Relaxed structures from a DFT study of C on O's site in Y3Al5O12 (Ia-3d)

They can include metastable forms and reference structures, such as a clean host or a free molecule. Learned potentials proposed many of the starting structures, and made any amorphous part.

A periodic cell (Al20CO47Y12, charge +3, atomic moments summing to 0.6 μB), relaxed in r2SCAN:
80
Lattice="6.0052 6.0052 -6.0052 6.0052 6.0052 6.0052 6.0052 -6.0052 -6.0052" pbc="T T T"
O 11.661 0.586 -10.23
Al 10.507 0.004 -9.049
Al 9.099 2.947 -8.974
Al 14.961 2.997 -8.955
Al 9.052 -2.791 -8.852
O 13.235 2.348 -8.592
O 9.406 1.192 -8.371
Al 12.067 2.987 -7.443
O 8.409 3.359 -7.224
O 7.797 -0.333 -6.568
O 6.639 -4.233 -6.391
O 12.633 4.253 -6.339
Al 11.924 0.007 -6.185
O 11.51 1.784 -6.221
Al 9.002 4.54 -6.062
Al 6.019 0.014 -5.986
Y 8.956 1.538 -5.96
Y 15.013 4.551 -6.014
Al 8.991 -1.454 -5.927
O 6.597 1.803 -5.6
O 10.247 -0.308 -5.357
O 7.779 5.644 -5.447
O 13.795 6.397 -5.401
O 9.596 3.433 -4.797
O 8.379 -2.599 -4.734
O 14.167 2.286 -4.687
Y 6.014 -3.014 -4.465
Al 5.992 3.048 -4.513
Y 11.861 3.247 -4.458
O 6.328 -0.593 -4.191
O 11.618 5.509 -4.24
O 15.359 4.806 -3.664
O 8.608 1.242 -3.583
O 9.348 7.22 -3.604
O 4.748 2.49 -3.361
O 7.215 3.621 -3.372
O 13.231 8.457 -3.355
Y 4.483 0.018 -3.005
Al 7.464 0.025 -2.999
Al 8.989 3.019 -3
Y 7.516 5.956 -3.041
Al 10.501 6.04 -2.983
Y 13.498 6.086 -2.988
Y 10.394 -0.012 -2.934
O 4.843 -2.451 -2.557
O 10.8 2.374 -2.636
O 13.218 3.724 -2.637
O 8.591 -1.184 -2.357
O 9.419 4.778 -2.4
O 6.348 0.656 -1.789
O 5.593 5.319 -1.806
O 11.633 6.638 -1.771
Y 6.005 2.956 -1.551
Al 12.043 2.993 -1.504
Y 12.001 8.986 -1.459
O 8.349 2.683 -1.167
O 3.602 3.406 -1.135
O 9.514 8.657 -1.125
O 4.196 -0.277 -0.632
O 10.218 0.364 -0.633
O 7.751 6.246 -0.629
O 11.44 4.212 -0.362
Al 8.96 7.399 -0.073
Al 6.015 0.068 -0.014
Al 9.003 1.508 0.001
Y 9.194 4.463 -0.03
Y 2.978 1.527 0.106
O 11.408 10.258 0.331
O 5.441 1.912 0.361
O 10.223 6.389 0.592
O 6.566 4.624 0.981
O 9.681 2.579 1.213
Al 5.932 3.025 1.603
C 7.76 7.287 2.252
O 8.857 4.67 2.383
Al 7.314 5.389 2.503
O 4.698 3.558 2.723
O 8.51 7.425 3.388
O 6.355 5.341 3.979
Al 6.023 6.023 5.979

A periodic cell (Al40CO95Y24, charge -2), relaxed in r2SCAN:
160
Lattice="0 0 -12.0104 0 12.0104 0 12.0104 0 0" pbc="T T T"
Al 6.005 5.999 -12.007
Y 3.001 7.499 -12.007
Al 9.01 7.5 -12.006
Al 3.004 10.498 -11.998
Al 0.005 11.991 -11.996
O 5.403 1.778 -11.643
O 6.599 4.216 -11.636
O 0.606 7.785 -11.64
O 11.38 10.205 -11.607
O 7.789 0.363 -11.41
O 4.22 5.633 -11.4
O 10.222 6.366 -11.402
O 1.802 11.63 -11.375
O 9.602 2.635 -10.811
O 2.402 3.369 -10.802
O 8.395 8.628 -10.796
O 3.615 9.36 -10.789
Y -0.001 2.993 -10.525
Al 5.995 2.997 -10.511
Y 6 9 -10.507
Al 12.002 8.987 -10.504
O 11.638 0.606 -10.218
O 0.373 5.405 -10.223
O 6.369 6.603 -10.221
O 5.634 11.398 -10.22
O 3.373 1.214 -9.612
O 8.623 4.782 -9.628
O 2.632 7.21 -9.612
O 9.363 10.781 -9.607
O 7.204 2.392 -9.382
O 4.784 3.605 -9.38
O 10.781 8.381 -9.383
O 1.214 9.582 -9.379
Al 2.995 2.994 -9.005
Al 8.997 2.994 -9.019
Al 1.498 6 -9.003
Y 4.499 5.999 -9.005
Al 7.499 5.99 -9.012
Y 10.503 5.993 -9.012
Al 3.003 8.999 -9.002
Al 8.996 8.992 -9.015
Y 1.495 12 -9
Al 4.492 12.002 -9.009
Y 7.497 12.001 -9.009
Al 10.502 12 -9.009
O 1.207 2.426 -8.663
O 10.782 3.635 -8.681
O 4.79 8.381 -8.641
O 7.204 9.594 -8.642
O 9.349 1.206 -8.45
O 2.639 4.792 -8.41
O 8.629 7.2 -8.412
O 3.379 10.77 -8.426
O 5.617 0.605 -7.798
O 6.367 5.391 -7.797
O 0.362 6.602 -7.794
O 11.632 11.369 -7.812
Y 5.991 2.986 -7.503
Al 11.992 3.032 -7.536
Al 5.99 8.999 -7.503
Y 12.003 8.997 -7.505
O 3.594 2.624 -7.222
O 8.395 3.364 -7.236
O 2.415 8.624 -7.225
O 9.575 9.341 -7.237
O 1.821 0.361 -6.748
O 10.217 5.619 -6.619
O 4.223 6.374 -6.61
O 7.746 11.627 -6.644
O 11.299 1.803 -6.527
O 0.616 4.217 -6.394
O 6.603 7.784 -6.378
O 5.385 10.211 -6.374
Al 11.982 0.026 -5.994
Al 2.954 1.489 -5.99
Y 9.035 1.476 -5.995
Y 2.995 4.495 -6.006
Al 9.002 4.485 -6.012
Al 6.003 5.998 -6.007
Al 12.007 5.99 -5.994
Al 3.009 7.504 -6.001
Y 9.015 7.491 -6
Y 2.949 10.52 -5.972
Al 8.949 10.482 -6.042
Al 5.981 12.005 -6.008
O 0.639 10.158 -5.7
O 6.587 1.78 -5.641
O 5.409 4.215 -5.638
O 11.388 7.79 -5.641
O 10.159 11.59 -5.492
O 4.194 0.36 -5.394
O 7.79 5.629 -5.41
O 1.79 6.376 -5.403
O 2.5 2.692 -4.788
O 9.582 3.367 -4.79
O 3.612 8.627 -4.782
O 8.374 9.357 -4.802
Y 0.013 2.878 -4.502
Al 6.005 2.997 -4.504
Al 0.004 9.018 -4.512
Y 6.001 9.007 -4.502
C 0.348 0.691 -4.232
O 11.638 5.457 -4.216
O 5.635 6.605 -4.218
O 6.379 11.401 -4.225
O 8.63 1.217 -3.617
O 3.382 4.802 -3.594
O 9.363 7.217 -3.613
O 2.68 10.768 -3.545
O 4.812 2.395 -3.356
O 7.214 3.618 -3.373
O 1.218 8.405 -3.371
O 10.789 9.576 -3.373
Al 1.5 0.013 -2.976
Y 10.605 0.039 -3.027
Al 3.011 2.993 -2.994
Al 9.003 3.003 -3.006
Y 1.492 5.987 -3.01
Al 4.504 6.011 -2.995
Y 7.506 6.005 -3.002
Al 10.505 6.013 -3
Al 3.009 9.004 -2.988
Al 9.01 9.012 -3.006
Y 4.503 12 -2.994
Al 7.528 11.996 -3.008
O 10.728 2.484 -2.562
O 1.24 3.618 -2.614
O 7.223 8.376 -2.631
O 4.813 9.59 -2.624
O 9.353 4.816 -2.385
O 3.372 7.219 -2.386
O 8.607 10.756 -2.387
O 2.712 1.203 -2.322
O 6.385 0.586 -1.785
O 5.639 5.409 -1.782
O 11.639 6.598 -1.776
O 0.426 11.332 -1.686
Al 0.009 2.998 -1.512
Y 6.011 2.993 -1.504
Y 0.007 9.029 -1.504
Al 6.022 8.994 -1.496
O 8.366 2.632 -1.207
O 3.634 3.384 -1.206
O 9.615 8.624 -1.21
O 2.415 9.35 -1.191
O 10.229 0.362 -0.573
O 1.794 5.636 -0.596
O 7.79 6.37 -0.591
O 4.231 11.616 -0.582
O 0.611 1.78 -0.368
O 11.421 4.219 -0.362
O 5.406 7.784 -0.364
O 6.612 10.207 -0.357
Y 3.005 1.491 -0.01
Al 9.005 1.495 -0.011
Al 3.007 4.5 0.001
Y 9.012 4.495 -0.014
Al 0.004 6.001 -0.002
Y 9.013 10.508 -0.02
Al 6.009 11.999 -0.001

A periodic cell (Al40CO95Y24), relaxed in r2SCAN:
160
Lattice="0 0 -12.0104 0 12.0104 0 12.0104 0 0" pbc="T T T"
Y 3.029 1.479 -11.961
Al 2.98 4.499 -11.981
Y 8.992 4.502 -12.009
Al 5.987 5.994 -12.005
Al 11.997 5.998 -12.004
Y 2.992 7.489 -11.999
Al 3.017 10.481 -12.002
Al 6.015 11.992 -12.002
O 5.389 1.774 -11.632
O 6.576 4.211 -11.633
O 0.594 7.785 -11.637
O 11.398 10.22 -11.633
O 7.792 0.362 -11.406
O 4.204 5.624 -11.384
O 10.208 6.37 -11.403
O 1.798 11.623 -11.415
O 9.598 2.635 -10.805
O 2.388 3.359 -10.776
O 8.398 8.635 -10.791
O 3.614 9.35 -10.785
Al 5.981 2.994 -10.496
Y 11.998 2.995 -10.518
Y 6.005 8.997 -10.502
Al 12.001 8.999 -10.507
O 11.637 0.604 -10.234
O 0.364 5.401 -10.221
O 6.363 6.604 -10.219
O 5.641 11.398 -10.211
O 3.367 1.206 -9.566
O 8.618 4.794 -9.618
O 2.629 7.209 -9.606
O 9.37 10.796 -9.613
O 7.203 2.398 -9.375
O 10.784 8.402 -9.374
O 1.212 9.598 -9.378
O 4.764 3.576 -9.34
Al 10.499 0.01 -9.018
Al 2.969 2.992 -8.983
Al 8.993 3.007 -9.02
Al 1.489 6.004 -9.002
Y 4.497 5.998 -9.007
Al 7.495 6.008 -9.002
Y 10.496 6.008 -9.014
Al 3.007 8.992 -9
Al 9.003 9.011 -9.004
Y 1.496 11.967 -9.035
Al 4.504 11.989 -8.99
Y 7.504 12.004 -9.006
O 10.78 3.642 -8.665
O 1.197 2.417 -8.642
O 4.794 8.374 -8.627
O 7.216 9.608 -8.63
O 9.357 1.222 -8.43
O 2.623 4.788 -8.389
O 8.628 7.221 -8.393
O 3.393 10.753 -8.418
O 5.631 0.602 -7.779
O 6.362 5.399 -7.788
O 0.356 6.611 -7.791
O 11.618 11.405 -7.804
Y 6.002 2.989 -7.494
Al 11.996 3.048 -7.526
Al 6.002 9.001 -7.499
Y 11.999 9.023 -7.503
O 8.379 3.374 -7.23
O 2.395 8.625 -7.216
O 9.613 9.385 -7.213
O 3.533 2.638 -7.114
O 1.814 0.296 -6.795
O 10.211 5.629 -6.603
O 4.188 6.35 -6.606
O 7.811 11.647 -6.598
O 11.311 1.846 -6.463
O 0.624 4.237 -6.368
O 6.592 7.784 -6.361
O 5.407 10.217 -6.365
Al 0.042 0.069 -6.056
Al 2.931 1.395 -6.023
Y 9.008 1.507 -6.019
Y 2.989 4.532 -6.02
Al 8.97 4.514 -6.018
Al 5.995 5.999 -6.001
Al 11.999 6.029 -6.005
Al 2.992 7.504 -5.997
Y 9.005 7.518 -5.998
Y 2.979 10.481 -5.98
Al 9.041 10.527 -5.988
Al 6.001 12 -5.996
O 6.584 1.779 -5.626
O 5.381 4.213 -5.639
O 11.398 7.804 -5.64
O 0.62 10.217 -5.645
O 4.193 0.335 -5.395
O 7.772 5.645 -5.397
O 1.777 6.378 -5.39
O 10.268 11.666 -5.374
O 9.536 3.39 -4.784
O 3.614 8.619 -4.785
O 8.412 9.392 -4.788
O 1.988 2.133 -4.685
Al 5.961 2.99 -4.502
Y 11.842 3.093 -4.513
Al 0.012 9.012 -4.504
Y 6.007 9.005 -4.496
C 0.719 0.914 -4.305
O 11.611 5.454 -4.212
O 5.602 6.575 -4.217
O 6.386 11.397 -4.209
O 3.317 4.691 -3.658
O 8.643 1.221 -3.612
O 9.359 7.233 -3.612
O 2.696 10.745 -3.525
O 4.71 2.391 -3.402
O 7.167 3.594 -3.362
O 1.217 8.389 -3.367
O 10.81 9.616 -3.375
Y 10.587 0.081 -3.028
Al 8.95 3.009 -2.987
Al 4.468 5.931 -3.025
Y 1.468 5.988 -2.99
Y 7.48 6.017 -2.997
Al 10.477 6.027 -2.987
Al 3.017 8.97 -2.987
Al 9.025 9.027 -3.006
Y 4.532 11.971 -2.98
Al 7.533 12.008 -3.001
Al 2.944 2.937 -2.888
Al 1.594 11.989 -2.898
O 10.71 2.451 -2.593
O 1.194 3.609 -2.625
O 7.233 8.401 -2.635
O 4.808 9.563 -2.622
O 9.335 4.809 -2.397
O 3.353 7.158 -2.413
O 8.684 10.815 -2.4
O 2.731 1.174 -2.234
O 6.385 0.6 -1.786
O 5.605 5.376 -1.789
O 11.625 6.603 -1.776
O 0.374 11.364 -1.775
Y 5.978 2.997 -1.491
Al 11.988 2.986 -1.505
Al 6.021 8.982 -1.49
Y 12.009 9.006 -1.502
O 8.353 2.638 -1.204
O 3.598 3.382 -1.184
O 9.612 8.632 -1.214
O 2.41 9.339 -1.198
O 10.224 0.38 -0.615
O 1.773 5.626 -0.594
O 7.772 6.373 -0.601
O 4.249 11.597 -0.575
O 0.6 1.776 -0.377
O 11.394 4.212 -0.367
O 5.393 7.775 -0.364
O 6.628 10.205 -0.367
Al 8.996 1.501 -0.009
Al 8.995 7.505 0.001
Y 9.018 10.51 -0.008
Al 12.006 12.005 -0.001

A periodic cell (Al40CO95Y24, charge +2), relaxed in r2SCAN:
160
Lattice="0 0 -12.0104 0 12.0104 0 12.0104 0 0" pbc="T T T"
Al 2.995 4.484 -11.992
Y 9.013 4.487 -11.998
Al 0.008 5.981 -12.004
Al 6.014 5.983 -11.992
Y 3.018 7.485 -11.974
Al 9.018 7.486 -12.006
Y 9.005 10.487 -12.005
Al 6.019 11.999 -11.991
O 11.438 10.224 -11.673
O 5.397 1.774 -11.636
O 6.617 4.196 -11.625
O 0.61 7.775 -11.625
O 7.805 0.362 -11.398
O 4.22 5.605 -11.386
O 10.237 6.356 -11.399
O 1.786 11.618 -11.448
O 9.616 2.606 -10.791
O 2.382 3.342 -10.783
O 8.416 8.618 -10.79
O 3.611 9.385 -10.76
Y 0.001 2.992 -10.529
Al 6 2.984 -10.497
Al 0.007 9.006 -10.522
Y 6.007 8.993 -10.488
O 11.634 0.591 -10.281
O 0.377 5.378 -10.221
O 6.371 6.6 -10.204
O 5.628 11.399 -10.204
O 3.347 1.184 -9.632
O 8.64 4.784 -9.611
O 2.641 7.217 -9.584
O 9.366 10.789 -9.637
O 7.219 2.387 -9.361
O 4.771 3.565 -9.355
O 10.81 8.423 -9.368
O 1.216 9.62 -9.379
Y 1.505 11.962 -9.167
Al 10.477 0.018 -9.093
Y 7.488 0.003 -9.006
Al 2.981 2.97 -8.996
Al 9.005 3 -9.009
Al 1.505 5.994 -9.009
Y 4.508 5.984 -9
Al 7.509 5.997 -8.998
Y 10.508 6.003 -9.025
Al 3.007 9.002 -8.981
Al 9.003 9.001 -9.012
Al 4.492 12.007 -8.99
O 10.795 3.629 -8.665
O 1.192 2.322 -8.604
O 4.779 8.417 -8.607
O 7.227 9.603 -8.623
O 9.39 1.209 -8.387
O 2.62 4.761 -8.397
O 8.648 7.216 -8.397
O 3.33 10.829 -8.339
O 11.637 11.437 -7.85
O 5.612 0.613 -7.781
O 6.375 5.384 -7.787
O 0.373 6.645 -7.81
Y 5.988 3.002 -7.507
Al 12.008 3.063 -7.534
Al 6.014 8.995 -7.491
Y 12.008 9.002 -7.536
O 3.546 2.57 -7.188
O 8.398 3.385 -7.215
O 2.369 8.659 -7.18
O 9.619 9.399 -7.224
O 10.244 5.661 -6.594
O 4.217 6.36 -6.621
O 7.734 11.649 -6.635
O 11.319 1.923 -6.359
O 0.611 4.268 -6.41
O 6.621 7.781 -6.367
O 5.41 10.211 -6.352
Al 11.58 0.192 -6.261
O 1.704 0.307 -6.172
Y 8.852 1.557 -5.962
Y 3.002 4.507 -6.006
Al 9.012 4.529 -6.013
Al 6.008 5.996 -6.002
Al 0.027 6.057 -6.032
Al 3.011 7.489 -6.005
Y 8.999 7.507 -6.012
Y 3.138 10.451 -5.952
Al 8.91 10.495 -6.036
Al 5.992 12.009 -5.998
Al 3.024 1.514 -5.883
O 11.474 7.866 -5.657
O 6.587 1.795 -5.621
O 5.38 4.209 -5.639
O 4.238 0.366 -5.366
O 7.795 5.641 -5.403
O 1.793 6.371 -5.4
O 0.75 10.323 -5.392
O 10.087 11.677 -5.449
C 0.861 11.796 -4.942
O 2.321 2.649 -4.753
O 9.595 3.405 -4.777
O 3.658 8.579 -4.78
O 8.395 9.367 -4.79
Al 5.985 3.016 -4.487
Y 11.952 3.228 -4.514
Y 6.034 8.971 -4.468
Al 0.035 8.974 -4.432
O 11.653 5.451 -4.231
O 5.657 6.583 -4.206
O 6.396 11.402 -4.211
O 8.641 1.211 -3.607
O 3.379 4.776 -3.606
O 9.404 7.215 -3.622
O 2.838 10.675 -3.522
O 4.777 2.393 -3.365
O 7.22 3.597 -3.366
O 10.801 9.611 -3.374
O 1.25 8.371 -3.329
Al 1.64 11.855 -3.062
Al 2.985 2.998 -2.995
Al 9.008 2.994 -3.002
Y 1.535 6.006 -2.97
Al 4.528 5.972 -2.992
Y 7.524 5.982 -2.996
Al 10.52 6.013 -2.986
Al 3.09 8.94 -2.951
Al 9.022 8.978 -2.998
Y 4.569 11.995 -2.96
Al 7.516 12.004 -2.991
Y 10.474 11.954 -3.011
O 10.87 2.301 -2.723
O 1.193 3.638 -2.64
O 7.27 8.367 -2.612
O 4.867 9.537 -2.596
O 2.622 1.178 -2.458
O 9.418 4.765 -2.404
O 3.404 7.18 -2.363
O 8.661 10.788 -2.407
O 0.379 11.426 -1.909
O 6.408 0.599 -1.765
O 5.655 5.371 -1.773
O 11.654 6.603 -1.775
Al 0.007 2.965 -1.522
Y 6.008 3 -1.487
Y 0.014 8.964 -1.479
Al 6.064 8.96 -1.464
O 8.443 2.625 -1.228
O 3.581 3.35 -1.212
O 9.632 8.621 -1.211
O 2.418 9.34 -1.188
O 10.229 0.353 -0.653
O 1.791 5.625 -0.59
O 7.806 6.35 -0.598
O 4.236 11.63 -0.605
O 0.619 1.764 -0.391
O 11.406 4.181 -0.384
O 5.417 7.768 -0.335
O 6.638 10.206 -0.346
Al 0.003 12.009 -0.066
Y 3.013 1.491 -0.017
Al 9.018 1.484 -0.011
Al 3.033 10.486 -0.002

A periodic cell (Al40CO95Y24, charge +4), relaxed in r2SCAN:
160
Lattice="0 0 -12.0104 0 12.0104 0 12.0104 0 0" pbc="T T T"
Al 6.027 0.001 -12
Al 9.043 1.487 -11.993
Y 9.025 4.489 -11.986
Al 0.012 5.979 -12.001
Al 6.015 5.991 -11.993
Y 3.018 7.508 -11.999
Al 9.002 7.48 -11.995
Y 8.996 10.482 -11.981
Al 2.986 4.52 -11.926
Y 3.052 1.494 -11.832
O 11.46 10.236 -11.69
O 5.404 1.775 -11.602
O 6.618 4.199 -11.617
O 0.618 7.773 -11.642
O 7.816 0.366 -11.408
O 4.223 5.632 -11.363
O 10.235 6.352 -11.405
O 1.803 11.631 -11.438
O 9.646 2.612 -10.77
O 8.399 8.619 -10.785
O 3.616 9.393 -10.813
O 2.383 3.373 -10.732
Al 6.019 2.992 -10.47
Y 12.009 2.987 -10.49
Al 0.022 9.009 -10.544
Y 6.008 9.002 -10.501
O 11.665 0.586 -10.234
O 0.378 5.376 -10.219
O 6.39 6.605 -10.21
O 5.644 11.413 -10.23
O 3.367 1.203 -9.568
O 8.658 4.773 -9.592
O 2.639 7.231 -9.598
O 9.379 10.785 -9.639
O 7.245 2.383 -9.351
O 10.812 8.406 -9.405
O 1.228 9.616 -9.401
O 4.785 3.568 -9.328
Y 1.519 11.946 -9.056
Al 10.502 11.997 -9.051
Y 7.518 0.003 -9.006
Al 2.985 3.016 -8.968
Al 9.031 2.988 -8.987
Al 1.509 6.005 -9.019
Y 4.526 6.012 -9.013
Al 7.521 5.998 -8.998
Y 10.509 5.979 -9.019
Al 3.014 9.008 -9.031
Al 8.998 9 -9.013
Al 4.533 12 -9.004
O 1.225 2.351 -8.596
O 10.823 3.584 -8.58
O 4.781 8.41 -8.615
O 7.231 9.621 -8.635
O 9.423 1.199 -8.36
O 2.634 4.798 -8.38
O 8.66 7.216 -8.392
O 3.405 10.78 -8.405
O 5.633 0.617 -7.776
O 6.382 5.395 -7.78
O 0.375 6.619 -7.802
O 11.628 11.327 -7.828
Y 11.975 8.95 -7.61
Al 0.047 2.994 -7.465
Y 6.041 3.02 -7.489
Al 6.029 9.001 -7.509
O 8.408 3.365 -7.205
O 2.321 8.688 -7.18
O 9.63 9.396 -7.224
O 3.526 2.663 -7.133
O 1.751 0.228 -6.644
O 10.25 5.651 -6.578
O 4.202 6.386 -6.624
O 7.803 11.663 -6.584
O 6.621 7.789 -6.374
O 5.441 10.231 -6.369
O 0.667 4.225 -6.337
Al 11.92 0.001 -6.21
Al 2.983 1.364 -6.155
O 11.521 1.788 -6.222
Y 3.049 4.592 -6.054
Y 3.201 10.446 -6.066
Al 6.029 0.02 -6.001
Y 8.96 1.518 -5.98
Al 8.991 4.533 -6.021
Al 6.017 6.013 -6.004
Al 0.023 6.069 -6.032
Al 2.986 7.52 -6.016
Y 8.981 7.52 -6.012
Al 9.015 10.52 -6.002
O 11.456 7.901 -5.685
O 6.602 1.802 -5.603
O 5.373 4.229 -5.624
O 4.218 0.386 -5.416
O 7.785 5.64 -5.399
O 1.783 6.396 -5.394
O 10.255 11.684 -5.402
O 0.557 10.618 -5.048
O 9.576 3.403 -4.777
O 3.667 8.594 -4.81
O 8.402 9.397 -4.786
O 2.113 2.133 -4.666
Al 5.976 3.021 -4.482
Y 11.791 3.312 -4.487
Y 6.05 8.984 -4.488
Al 11.92 9.011 -4.444
O 11.625 5.515 -4.232
O 5.656 6.607 -4.216
O 6.353 11.421 -4.201
C 1.898 1.181 -3.753
O 2.873 10.694 -3.652
O 8.628 1.216 -3.602
O 3.366 4.815 -3.649
O 9.366 7.218 -3.618
Al 1.286 11.267 -3.507
O 1.216 8.495 -3.384
O 4.713 2.459 -3.348
O 7.206 3.589 -3.346
O 10.711 9.582 -3.33
Al 7.484 0.015 -2.99
Al 8.976 2.992 -2.984
Al 4.532 6.02 -3.007
Y 7.51 5.983 -2.993
Al 10.488 6.04 -2.973
Y 1.495 6.076 -2.995
Al 3.106 8.95 -2.989
Al 8.979 8.977 -2.978
Y 4.561 11.968 -2.983
Y 10.386 11.963 -2.919
Al 3.102 3.253 -2.812
O 10.881 2.305 -2.695
O 1.23 3.669 -2.68
O 2.488 1.408 -2.644
O 7.241 8.373 -2.618
O 4.851 9.577 -2.611
O 9.417 4.758 -2.411
O 3.376 7.203 -2.408
O 8.599 10.804 -2.369
O 0.361 11.342 -2.042
O 6.371 0.633 -1.778
O 5.616 5.367 -1.78
O 11.653 6.616 -1.784
Al 0.043 2.973 -1.513
Al 6.045 8.977 -1.472
Y 11.98 8.952 -1.477
Y 6.048 2.995 -1.449
O 8.449 2.615 -1.21
O 9.603 8.622 -1.193
O 2.421 9.363 -1.246
O 3.594 3.351 -1.108
O 4.193 11.693 -0.666
O 10.264 0.357 -0.623
O 1.8 5.626 -0.608
O 7.8 6.339 -0.608
O 0.674 1.755 -0.403
O 11.432 4.179 -0.382
O 5.411 7.769 -0.356
O 6.609 10.225 -0.357
Al 0.031 0.007 -0.013
Al 3.021 10.504 -0.049

A periodic cell (Al40CO95Y24, charge -1, atomic moments summing to 0.7 μB), relaxed in r2SCAN:
160
Lattice="0 0 -12.0104 0 12.0104 0 12.0104 0 0" pbc="T T T"
Al 3.004 4.506 -12.007
Al 0.002 6.004 -12.009
Al 6.003 6.005 -12.005
Y 2.999 7.503 -12.004
Al 9.01 7.507 -12.006
Al 3.01 10.502 -11.993
Al 0.003 11.999 -11.992
Al 6.013 12.004 -12.009
O 5.401 1.784 -11.642
O 6.601 4.22 -11.638
O 0.604 7.79 -11.636
O 11.387 10.215 -11.608
O 7.794 0.368 -11.407
O 4.217 5.638 -11.398
O 10.222 6.371 -11.402
O 1.8 11.636 -11.38
O 9.605 2.637 -10.807
O 2.401 3.372 -10.797
O 8.401 8.636 -10.794
O 3.615 9.367 -10.783
Y 0.001 2.998 -10.522
Al 5.997 3.003 -10.511
Y 6.005 9.007 -10.504
Al 12.006 8.997 -10.5
O 11.64 0.608 -10.22
O 0.373 5.406 -10.221
O 6.368 6.61 -10.218
O 5.635 11.405 -10.218
O 3.371 1.216 -9.607
O 8.626 4.789 -9.623
O 2.633 7.216 -9.609
O 9.367 10.791 -9.61
O 7.21 2.399 -9.382
O 4.785 3.607 -9.377
O 10.787 8.391 -9.376
O 1.216 9.598 -9.372
Y 1.498 -0.001 -8.998
Al 10.5 0 -9.013
Al 2.997 3.002 -9.005
Al 9.001 3.002 -9.018
Al 1.499 6.005 -9.002
Y 4.5 6.003 -9
Al 7.5 6 -9.008
Y 10.504 6.002 -9.011
Al 3.005 9.003 -8.999
Al 9.002 9.002 -9.009
Al 4.496 12.006 -9.004
Y 7.5 12.008 -9.007
O 1.211 2.418 -8.653
O 10.787 3.633 -8.673
O 4.791 8.392 -8.635
O 7.213 9.605 -8.637
O 9.357 1.214 -8.433
O 2.634 4.792 -8.402
O 8.632 7.212 -8.405
O 3.372 10.785 -8.407
O 5.624 0.606 -7.793
O 6.37 5.396 -7.793
O 0.365 6.611 -7.791
O 11.629 11.389 -7.809
Y 5.998 2.995 -7.505
Al 11.998 3.031 -7.531
Al 5.997 9.005 -7.501
Y 12.009 8.996 -7.504
O 3.602 2.634 -7.217
O 8.397 3.37 -7.231
O 2.412 8.629 -7.22
O 9.594 9.36 -7.228
O 1.798 0.371 -6.678
O 10.218 5.629 -6.615
O 4.217 6.367 -6.606
O 7.77 11.638 -6.63
O 11.326 1.815 -6.481
O 0.606 4.226 -6.385
O 6.604 7.789 -6.373
O 5.393 10.219 -6.37
Al 11.979 0.011 -6.028
Al 2.986 1.494 -6.005
Y 9.023 1.492 -6.003
Y 2.991 4.495 -5.996
Al 8.998 4.5 -6.013
Al 6.002 6.002 -6.003
Al 12.006 6.005 -5.999
Al 3.008 7.503 -5.999
Y 9.012 7.501 -6.001
Y 2.965 10.512 -5.975
Al 8.975 10.496 -6.025
Al 5.994 12.008 -6.006
O 0.625 10.173 -5.688
O 6.599 1.785 -5.638
O 5.401 4.215 -5.638
O 11.395 7.789 -5.635
O 4.205 0.361 -5.397
O 7.789 5.637 -5.405
O 1.787 6.376 -5.399
O 10.184 11.616 -5.448
O 2.419 2.635 -4.785
O 9.588 3.38 -4.79
O 3.611 8.63 -4.782
O 8.387 9.37 -4.796
Al 6.001 3 -4.505
Y 11.962 2.991 -4.506
Al 0.009 9.012 -4.508
Y 6.004 9.011 -4.498
C 0.391 0.695 -4.224
O 11.633 5.436 -4.213
O 5.635 6.608 -4.215
O 6.386 11.407 -4.219
O 8.645 1.221 -3.613
O 3.375 4.787 -3.606
O 9.372 7.228 -3.61
O 2.682 10.77 -3.547
O 4.795 2.397 -3.368
O 7.211 3.615 -3.373
O 1.219 8.404 -3.366
O 10.801 9.603 -3.375
Y 10.584 0.047 -3.022
Al 2.996 2.989 -2.995
Al 8.993 3.012 -2.997
Y 1.496 5.995 -3.002
Al 4.503 6 -2.999
Y 7.505 6.014 -2.999
Al 10.503 6.018 -2.995
Al 3.016 8.998 -2.986
Al 9.018 9.021 -3.006
Y 4.519 12.001 -2.995
Al 7.531 12.008 -3.005
Al 1.534 11.989 -2.913
O 10.733 2.477 -2.581
O 1.221 3.618 -2.629
O 7.232 8.397 -2.628
O 4.812 9.592 -2.623
O 9.355 4.816 -2.389
O 3.373 7.211 -2.39
O 8.65 10.792 -2.395
O 2.704 1.2 -2.325
O 6.387 0.594 -1.786
O 5.638 5.405 -1.783
O 11.64 6.607 -1.779
O 0.398 11.338 -1.703
Al 0.004 3.001 -1.509
Y 6.001 3.002 -1.504
Y 0.003 9.018 -1.496
Al 6.023 8.999 -1.492
O 8.369 2.638 -1.209
O 3.618 3.385 -1.21
O 9.618 8.634 -1.212
O 2.414 9.36 -1.193
O 10.229 0.373 -0.595
O 1.79 5.639 -0.598
O 7.79 6.378 -0.593
O 4.233 11.622 -0.584
O 0.609 1.781 -0.373
O 11.417 4.22 -0.362
O 5.404 7.79 -0.361
O 6.621 10.216 -0.36
Y 3.011 1.498 0.001
Al 9.004 1.502 -0.011
Y 9.008 4.503 -0.009
Y 9.017 10.512 -0.01
